Relaxed structures: Ti2SiGe

Films of Ti2SiGe with (110) faces were cut to different thicknesses. Each has the bulk's composition, and bare surfaces. Indices refer to the conventional cell of the ordered crystal (P2/m). The in-plane lattice was held at the bulk's, and all atoms relaxed.

The (110) surface of Ti2SiGe (P2/m), 4.5 Å film, relaxed in PBE:
8
Lattice="5.7586 0.0001 0 -0.5249 4.7282 0 0 0 15.3388" pbc="T T F"
Ge 1.661 1.097 6.233
Si 4.54 1.097 6.331
Ti -0.064 3.449 6.668
Ti 2.859 3.473 6.668
Ti 0.2 1.087 8.671
Ti 3.123 1.11 8.671
Si 4.278 3.463 9.008
Ge 1.398 3.463 9.106

The (110) surface of Ti2SiGe (P2/m), 6.8 Å film, relaxed in PBE:
12
Lattice="5.7586 0.0001 0 -0.5249 4.7282 0 0 0 17.6046" pbc="T T F"
Ge 1.567 0.852 6.241
Si 4.68 0.733 6.547
Ti 2.765 3.207 6.603
Ti -0.104 3.142 6.707
Ti 3.24 1.481 8.717
Ge 1.529 3.799 8.802
Si 4.409 3.799 8.802
Ti 0.343 1.389 8.888
Ti 3.163 4.456 10.897
Ti 0.293 4.392 11.001
Si 4.663 2.138 11.058
Ge 2.017 2.018 11.363

The (110) surface of Ti2SiGe (P2/m), 9.1 Å film, relaxed in PBE:
16
Lattice="5.7586 0.0001 0 -0.5249 4.7282 0 0 0 19.8703" pbc="T T F"
Ge 1.503 1.012 6.208
Si 4.526 0.965 6.364
Ti 2.677 3.372 6.617
Ti -0.245 3.342 6.675
Ti 3.211 1.417 8.672
Ti 0.287 1.342 8.762
Si 4.425 3.734 8.934
Ge 1.474 3.793 8.859
Si 4.917 2.175 10.936
Ge 2.11 2.116 11.012
Ti 3.296 4.567 11.108
Ti 0.372 4.492 11.199
Ti 3.829 2.567 13.195
Ti 0.907 2.537 13.253
Si 5.341 0.216 13.506
Ge 2.606 0.169 13.662
